Relaxed structures: PbGeO3

One point defect at a time was put into PbGeO3: Ge vacancy; Pb vacancy; Ge-on-Pb antisite. The perfect cell has 30 atoms. Its lattice was held, and the atoms relaxed.

A neutral Ge vacancy in PbGeO3 (R3c), 30-atom cell, relaxed in PBE (Quantum ESPRESSO):
29
Lattice="2.7545 4.771 0 2.7545 -4.771 0 0 0 -13.4843" pbc="T T T"
Ge 2.755 -1.59 -13.359
O 1.688 -2.847 -12.239
O 4.376 -1.886 -12.239
O 2.199 -0.038 -12.239
Pb 0 0 -11.506
Ge 2.755 1.59 -11.163
O 3.881 0.534 -10.131
O 1.277 1.143 -10.131
O 3.106 3.094 -10.131
Pb 2.755 -1.59 -9.607
Pb 2.755 1.59 -7.924
O 2.403 -3.094 -7.399
O 4.232 -1.143 -7.399
O 1.628 -0.534 -7.399
Ge 2.755 -1.59 -6.367
Pb 0 0 -6.024
O 3.31 0.038 -5.291
O 1.133 1.885 -5.291
O 3.821 2.847 -5.291
Ge 2.755 1.59 -4.171
Pb 2.755 -1.59 -3.059
O 1.539 0.571 -3.081
O 4.245 1.048 -3.081
O 2.479 3.152 -3.081
Ge 0 0 -2.023
O 3.03 -3.153 -0.965
O 1.264 -1.047 -0.965
O 3.97 -0.571 -0.965
Pb 2.755 1.59 -0.987

A neutral Pb vacancy in PbGeO3 (R3c), 30-atom cell, relaxed in PBE (Quantum ESPRESSO):
29
Lattice="2.7545 4.771 0 2.7545 -4.771 0 0 0 -13.4843" pbc="T T T"
Ge 2.816 -1.52 -13.147
O 1.6 -2.624 -12.197
O 2.439 0.014 -12.082
O 1.515 2.612 -12.103
Ge 2.865 1.649 -11.275
Pb 2.684 -1.6 -10.028
O 2.995 3.074 -10.005
O 3.852 0.651 -9.887
O 1.201 1.008 -9.513
Ge 5.341 -0.098 -9.197
O 4.78 -1.014 -7.758
Pb 2.566 1.595 -7.681
O 1.958 -3.06 -7.604
O 2.006 -0.485 -7.614
Ge 2.5 -1.708 -6.396
O 4.009 -2.529 -5.862
O 2.916 0.128 -5.3
Pb 5.424 -0.097 -5.21
O 3.991 2.609 -5.209
Ge 2.805 1.448 -4.046
O 1.322 0.593 -3.164
O 2.478 3.019 -3.209
Pb 2.75 -1.583 -2.954
O 4.233 0.835 -3.019
Ge 2.777 -4.65 -1.74
O 1.329 -0.931 -0.95
O 2.964 -3.024 -0.93
O 4.047 -0.653 -0.89
Pb 2.764 1.719 -0.808

A neutral Ge-on-Pb antisite in PbGeO3 (R3c), 30-atom cell, relaxed in PBE (Quantum ESPRESSO):
30
Lattice="2.7545 4.771 0 2.7545 -4.771 0 0 0 -13.4843" pbc="T T T"
Ge 2.755 -1.59 -13.198
O 2.619 0.016 -12.201
O 4.186 2.26 -12.201
O 1.459 2.495 -12.201
Ge 0 0 -11.556
Ge 2.755 1.59 -11.101
O 4.169 0.693 -10.053
O 1.27 0.814 -10.053
O 2.825 3.264 -10.053
Pb 2.755 -1.59 -9.818
Ge 0 0 -8.632
O 2.708 -3.142 -7.736
O 4.121 -0.855 -7.736
O 1.434 -0.774 -7.736
Pb 2.755 1.59 -7.459
Ge 2.755 -1.59 -6.456
O 2.796 0.037 -5.491
O 1.389 2.331 -5.491
O 4.079 2.402 -5.491
Pb 0 0 -5.18
Ge 2.755 1.59 -4.187
O 1.379 0.737 -3.216
O 4.182 0.825 -3.216
O 2.703 3.209 -3.216
Pb 2.755 -1.59 -2.983
Ge 0 0 -1.876
O 2.837 -3.128 -0.987
O 1.382 -0.893 -0.987
O 4.045 -0.75 -0.987
Pb 2.755 1.59 -0.768
